Computed properties of TiWRuAl2 (I4mm)

The starting structure is that of Ru2Al3 (I4/mmm), with 1/2 of the Ru replaced by W and 1/3 of the Al replaced by Ti in one ordered arrangement.

Structure relaxed by r2SCAN in the program VASP. Relaxed separately: PBEsol (VASP) and the machine-learned potential MACE-MPA-0.

Computing times, on virtual CPUs of a shared Intel Xeon server
Method | k-points | One run
r2SCAN (VASP) | 11×11×11 | 2.8 min on 1 CPU
PBEsol (VASP) | 11×11×11 | 90 s on 1 CPU
LAK (VASP) | 11×11×11 | 3.1 min on 1 CPU
MACE-MPA-0 | n/a | under 1 s on 1 CPU
One run is the wall time to compute the 5-atom cell from scratch, at fixed geometry with those k-points, plus any analysis of its bands, orbitals and charges, which differs between methods.

A machine-learned potential finds that this structure, once disturbed, distorts and gains at least 14 meV per atom. The density of states is a broadened average over interpolated bands, and can be 20% or more from the value at the Fermi level itself. The k-mesh alone can make changes of about 3% in the density of states, so its trend here is hardly resolved.

data_TiWRuAl2
_symmetry_space_group_name_H-M 'I4mm'
_symmetry_Int_Tables_number 107
_cell_length_a 3.118
_cell_length_b 3.118
_cell_length_c 15.182
_cell_angle_alpha 90
_cell_angle_beta 90
_cell_angle_gamma 90
loop_
_atom_site_label
_atom_site_fract_x
_atom_site_fract_y
_atom_site_fract_z
Al1 0 0 0.1938
Al2 0 0 0.7972
Ti1 0 0 0.0058
Ru1 0 0 0.6068
W1 0 0 0.3963

Property | Method and value
Formation energy (eV/atom) | r2SCAN gives −0.377, PBEsol gives −0.323, MACE-MPA-0 gives −0.419
Volume per atom (Å³) | r2SCAN gives 14.76, PBEsol gives 14.60, MACE-MPA-0 gives 14.97
Bulk modulus (GPa) | MACE-MPA-0 gives 199
Density of states at E_F (states/eV per atom) | r2SCAN gives 0.66, PBEsol gives 0.73
Highest phonon at Γ (cm⁻¹) | PBEsol gives 379, MACE-MPA-0 gives 330

It has no band gap in r2SCAN.

At 0 K, PBEsol finds no imaginary vibration at the zone centre.